Relaxed structures: Sc6FeZn5

In Sc6FeZn5, one Sc atom in 12 (next to 1 Fe, 6 Sc and 7 Zn) was replaced by Y or Lu. All runs used one cell of 24 atoms, in which the atoms and the lattice relaxed.

Sc6FeZn5 (C2/m), relaxed in r2SCAN (our DFT code):
{"group": "C2/m", "cell": {"a": 8.11, "b": 13.862, "c": 4.636, "beta": 124.85}, "sites": [["Fe", "2c", 0, 0, 0.5], ["Sc", "4i", 0.2347, 0, 0.2349], ["Sc", "8j", 0.2409, 0.1603, 0.7409], ["Zn", "2b", 0, 0.5, 0], ["Zn", "4g", 0, 0.1697, 0], ["Zn", "4h", 0, 0.3343, 0.5]]}

Sc6FeZn5 (C2/m), relaxed in PBEsol (our DFT code):
{"group": "C2/m", "cell": {"a": 8.041, "b": 13.726, "c": 4.592, "beta": 124.82}, "sites": [["Fe", "2c", 0, 0, 0.5], ["Sc", "4i", 0.2328, 0, 0.2329], ["Sc", "8j", 0.2397, 0.1592, 0.7397], ["Zn", "2b", 0, 0.5, 0], ["Zn", "4g", 0, 0.1732, 0], ["Zn", "4h", 0, 0.3333, 0.5]]}

Sc6FeZn5 (C2/m), relaxed in vdW-DF3-opt1 (Quantum ESPRESSO):
{"group": "C2/m", "cell": {"a": 8.021, "b": 13.699, "c": 4.583, "beta": 124.84}, "sites": [["Fe", "2c", 0, 0, 0.5], ["Sc", "4i", 0.2329, 0, 0.2331], ["Sc", "8j", 0.2397, 0.1592, 0.7397], ["Zn", "2b", 0, 0.5, 0], ["Zn", "4g", 0, 0.1734, 0], ["Zn", "4h", 0, 0.3333, 0.5]]}

Sc6FeZn5 (C2/m), relaxed in r2SCAN+rVV10+SOC (our DFT code):
{"group": "C2/m", "cell": {"a": 8.081, "b": 13.812, "c": 4.618, "beta": 124.84}, "sites": [["Fe", "2c", 0, 0, 0.5], ["Sc", "4i", 0.235, 0, 0.2351], ["Sc", "8j", 0.2411, 0.1605, 0.7411], ["Zn", "2b", 0, 0.5, 0], ["Zn", "4g", 0, 0.1696, 0], ["Zn", "4h", 0, 0.3344, 0.5]]}

Sc6FeZn5 (C2/m), relaxed in HSE06 (our DFT code):
{"group": "C2/m", "cell": {"a": 8.165, "b": 13.951, "c": 4.656, "beta": 124.75}, "sites": [["Fe", "2c", 0, 0, 0.5], ["Sc", "4i", 0.2343, 0, 0.2345], ["Sc", "8j", 0.2406, 0.1603, 0.7406], ["Zn", "2b", 0, 0.5, 0], ["Zn", "4g", 0, 0.1677, 0], ["Zn", "4h", 0, 0.3358, 0.5]]}

Y substituting for Sc (next to 1 Fe, 6 Sc and 7 Zn) in Sc6FeZn5 (C2/m), 1 in 12, relaxed in r2SCAN (our DFT code):
24
Lattice="-2.3286 -3.3479 -6.9648 2.3326 3.3562 -6.9701 4.6655 -6.7071 0.0026" pbc="T T T"
Sc 2.348 -5.124 -11.678
Sc 2.341 -1.591 -11.703
Zn 0.007 -0.014 -11.539
Zn 2.41 -3.287 -9.353
Zn 2.428 -6.773 -9.284
Zn 2.241 -0.046 -9.258
Sc 4.67 -4.951 -9.208
Sc -0.003 -1.762 -9.199
Sc 2.364 -4.953 -6.994
Fe 4.659 -3.34 -6.976
Sc 2.332 -1.789 -6.966
Zn 0.036 -0.017 -7.003
Sc 2.307 1.823 -6.971
Sc 2.335 -8.46 -6.934
Fe 0.007 -3.299 -6.894
Zn 4.63 -0.041 -6.871
Sc 4.662 -4.985 -4.746
Zn 2.335 -3.402 -4.694
Sc -0.008 -1.723 -4.737
Zn 2.369 0.041 -4.746
Zn 2.301 -6.674 -4.629
Zn 4.593 -6.629 -2.345
Y 2.329 -1.639 -2.25
Sc 2.34 -5.047 -2.215

Y substituting for Sc (next to 1 Fe, 6 Sc and 7 Zn) in Sc6FeZn5 (C2/m), 1 in 12, relaxed in PBEsol (our DFT code):
24
Lattice="-2.306 -3.3168 -6.8902 2.3129 3.3282 -6.898 4.6236 -6.6483 0.0031" pbc="T T T"
Sc 2.329 -5.086 -11.564
Sc 2.32 -1.564 -11.602
Zn 0.012 -0.009 -11.372
Zn 2.387 -3.257 -9.309
Zn 2.406 -6.711 -9.198
Zn 2.222 -0.042 -9.182
Sc 4.627 -4.897 -9.094
Sc -0.001 -1.754 -9.089
Sc 2.316 -8.398 -6.862
Sc 2.349 -4.892 -6.917
Fe 4.618 -3.31 -6.899
Sc 2.312 -1.784 -6.895
Zn 0.033 -0.017 -6.927
Sc 2.283 1.82 -6.898
Fe 0.007 -3.257 -6.814
Zn 4.594 -0.048 -6.8
Sc 4.626 -4.932 -4.712
Sc -0.005 -1.714 -4.698
Zn 2.348 0.037 -4.677
Zn 2.285 -6.614 -4.565
Zn 2.315 -3.369 -4.597
Zn 4.551 -6.574 -2.374
Sc 2.318 -5.008 -2.179
Y 2.309 -1.618 -2.201

Y substituting for Sc (next to 1 Fe, 6 Sc and 7 Zn) in Sc6FeZn5 (C2/m), 1 in 12, relaxed in vdW-DF3-opt1 (Quantum ESPRESSO):
24
Lattice="-2.3023 -3.3084 -6.8777 2.3079 3.3194 -6.8848 4.6147 -6.6309 0.0034" pbc="T T T"
Sc 2.314 -1.562 -11.58
Sc 2.323 -5.072 -11.543
Zn 0.01 -0.009 -11.349
Zn 2.381 -3.248 -9.292
Zn 2.4 -6.693 -9.179
Zn 2.218 -0.042 -9.166
Sc 4.618 -4.885 -9.077
Sc -0.002 -1.748 -9.071
Sc 2.345 -4.88 -6.903
Fe 4.609 -3.303 -6.885
Sc 2.307 -1.777 -6.882
Zn 0.03 -0.015 -6.912
Sc 2.277 1.814 -6.885
Sc 2.311 -8.376 -6.85
Fe 0.007 -3.249 -6.802
Zn 4.588 -0.048 -6.788
Sc 4.616 -4.918 -4.702
Sc -0.006 -1.71 -4.689
Zn 2.34 0.038 -4.667
Zn 2.282 -6.598 -4.56
Zn 2.309 -3.361 -4.585
Zn 4.544 -6.558 -2.373
Sc 2.313 -4.996 -2.175
Y 2.305 -1.614 -2.198

Y substituting for Sc (next to 1 Fe, 6 Sc and 7 Zn) in Sc6FeZn5 (C2/m), 1 in 12, relaxed in r2SCAN+rVV10+SOC (our DFT code):
24
Lattice="-2.3197 -3.3354 -6.9384 2.3237 3.3433 -6.9435 4.6481 -6.682 0.0024" pbc="T T T"
Zn 2.294 -3.377 -13.783
Sc 2.332 -1.586 -11.657
Sc 2.339 -5.103 -11.63
Zn 0.008 -0.015 -11.496
Zn 2.401 -3.274 -9.316
Zn 2.419 -6.749 -9.249
Sc 4.652 -4.934 -9.175
Sc -0.003 -1.756 -9.166
Zn 2.231 -0.047 -9.223
Sc 2.353 -4.936 -6.969
Zn 0.036 -0.016 -6.977
Sc 2.326 -8.427 -6.906
Fe 0.007 -3.288 -6.869
Fe 4.641 -3.328 -6.95
Sc 2.324 -1.781 -6.939
Sc 2.299 1.814 -6.945
Sc 4.645 -4.968 -4.727
Zn 2.327 -3.39 -4.678
Sc -0.007 -1.714 -4.716
Zn 2.36 0.04 -4.729
Zn 2.293 -6.648 -4.611
Zn 4.575 -6.604 -2.334
Sc 2.331 -5.025 -2.208
Y 2.32 -1.634 -2.243

Y substituting for Sc (next to 1 Fe, 6 Sc and 7 Zn) in Sc6FeZn5 (C2/m), 1 in 12, relaxed in HSE06 (our DFT code):
24
Lattice="-2.3381 -3.3788 -7.0131 2.3421 3.3825 -7.0162 4.6829 -6.7632 0.0004" pbc="T T T"
Sc 2.358 -5.165 -11.766
Sc 2.351 -1.613 -11.78
Zn 0.009 -0.013 -11.658
Zn 2.407 -3.323 -9.375
Zn 2.42 -6.82 -9.324
Sc 4.686 -4.995 -9.271
Sc -0.002 -1.77 -9.257
Zn 2.266 -0.045 -9.3
Sc 2.342 -8.541 -6.992
Sc 2.37 -4.988 -7.035
Fe 4.678 -3.374 -7.023
Fe 0.004 -3.341 -6.959
Sc 2.342 -1.809 -7.009
Zn 0.032 -0.011 -7.039
Sc 2.318 1.833 -7.016
Zn 4.653 -0.035 -6.936
Sc 4.68 -5.02 -4.771
Sc -0.009 -1.743 -4.771
Zn 2.367 0.034 -4.788
Zn 2.32 -6.74 -4.69
Zn 2.342 -3.424 -4.742
Zn 4.621 -6.696 -2.334
Y 2.339 -1.649 -2.277
Sc 2.346 -5.103 -2.235

Lu substituting for Sc (next to 1 Fe, 6 Sc and 7 Zn) in Sc6FeZn5 (C2/m), 1 in 12, relaxed in r2SCAN (our DFT code):
24
Lattice="-2.3238 -3.34 -6.9523 2.3253 3.3413 -6.9534 4.6515 -6.6831 0.0001" pbc="T T T"
Sc 2.331 -5.092 -11.661
Sc 2.329 -1.597 -11.678
Zn 0.003 -0.011 -11.527
Zn 2.382 -6.727 -9.263
Zn 2.369 -3.303 -9.325
Sc 4.653 -4.944 -9.187
Sc -0.003 -1.75 -9.181
Zn 2.27 -0.031 -9.245
Sc 2.338 -4.927 -6.972
Fe 4.647 -3.335 -6.959
Sc 2.324 -1.78 -6.951
Zn 0.02 -0.012 -6.973
Sc 2.315 1.796 -6.957
Sc 2.328 -8.443 -6.931
Fe 0.005 -3.311 -6.909
Zn 4.631 -0.026 -6.896
Sc 4.649 -4.96 -4.736
Sc -0.003 -1.722 -4.72
Zn 2.346 0.025 -4.7
Zn 2.307 -6.664 -4.635
Zn 2.325 -3.373 -4.649
Zn 4.61 -6.636 -2.349
Sc 2.33 -5.047 -2.22
Lu 2.324 -1.628 -2.243

Lu substituting for Sc (next to 1 Fe, 6 Sc and 7 Zn) in Sc6FeZn5 (C2/m), 1 in 12, relaxed in PBEsol (our DFT code):
24
Lattice="-2.302 -3.3125 -6.8815 2.3049 3.3138 -6.8831 4.6091 -6.6278 -0.0003" pbc="T T T"
Sc 2.311 -5.06 -11.555
Sc 2.308 -1.574 -11.579
Zn 0.006 -0.01 -11.362
Zn 2.35 -3.275 -9.282
Zn 2.363 -6.674 -9.184
Zn 2.248 -0.032 -9.168
Sc 4.611 -4.895 -9.077
Sc -0.002 -1.747 -9.073
Sc 2.308 -8.386 -6.861
Sc 2.32 -4.873 -6.902
Fe 4.605 -3.307 -6.888
Sc 2.303 -1.779 -6.881
Zn 0.02 -0.015 -6.902
Sc 2.293 1.796 -6.888
Fe 0.005 -3.276 -6.831
Zn 4.59 -0.031 -6.824
Sc 4.61 -4.911 -4.707
Sc -0.001 -1.715 -4.683
Zn 2.288 -6.607 -4.571
Zn 2.305 -3.347 -4.559
Zn 2.326 0.025 -4.639
Zn 4.565 -6.58 -2.377
Sc 2.308 -5.01 -2.183
Lu 2.304 -1.609 -2.203

Lu substituting for Sc (next to 1 Fe, 6 Sc and 7 Zn) in Sc6FeZn5 (C2/m), 1 in 12, relaxed in r2SCAN+rVV10+SOC (our DFT code):
24
Lattice="-2.3148 -3.3273 -6.9246 2.3159 3.3284 -6.9255 4.633 -6.6574 0.0001" pbc="T T T"
Zn 2.299 -3.352 -13.795
Sc 2.321 -5.071 -11.613
Sc 2.32 -1.593 -11.629
Zn 0.003 -0.011 -11.483
Zn 2.358 -3.292 -9.286
Zn 2.37 -6.7 -9.225
Sc 4.634 -4.926 -9.152
Zn 2.263 -0.03 -9.208
Sc -0.003 -1.742 -9.146
Sc 2.318 -8.409 -6.903
Sc 2.328 -4.909 -6.945
Fe 0.005 -3.3 -6.884
Fe 4.629 -3.323 -6.931
Sc 2.315 -1.771 -6.923
Zn 0.019 -0.012 -6.944
Sc 2.307 1.786 -6.93
Sc 4.631 -4.942 -4.716
Sc -0.002 -1.714 -4.699
Zn 2.336 0.024 -4.68
Zn 2.299 -6.639 -4.617
Zn 2.316 -3.359 -4.63
Zn 4.593 -6.612 -2.339
Sc 2.321 -5.026 -2.213
Lu 2.315 -1.622 -2.236

Lu substituting for Sc (next to 1 Fe, 6 Sc and 7 Zn) in Sc6FeZn5 (C2/m), 1 in 12, relaxed in HSE06 (our DFT code):
24
Lattice="-2.3345 -3.3709 -7.0012 2.3363 3.3707 -7.0018 4.6733 -6.7434 -0.0007" pbc="T T T"
Zn 2.319 -3.397 -13.946
Sc 2.342 -1.614 -11.758
Sc 2.344 -5.141 -11.746
Zn 0.004 -0.01 -11.639
Zn 2.38 -3.333 -9.355
Zn 2.392 -6.787 -9.308
Sc 4.675 -4.988 -9.252
Zn 2.282 -0.033 -9.29
Sc -0.002 -1.764 -9.243
Sc 2.338 -8.523 -6.983
Sc 2.35 -4.969 -7.019
Fe 4.67 -3.366 -7.008
Fe 0.005 -3.347 -6.963
Sc 2.336 -1.799 -6.997
Zn 0.02 -0.009 -7.018
Sc 2.326 1.814 -7.004
Sc 4.671 -5.002 -4.766
Sc -0.004 -1.741 -4.756
Zn 2.354 0.024 -4.755
Zn 2.322 -6.729 -4.691
Zn 2.336 -3.403 -4.71
Zn 4.631 -6.696 -2.336
Lu 2.335 -1.641 -2.266
Sc 2.34 -5.097 -2.237
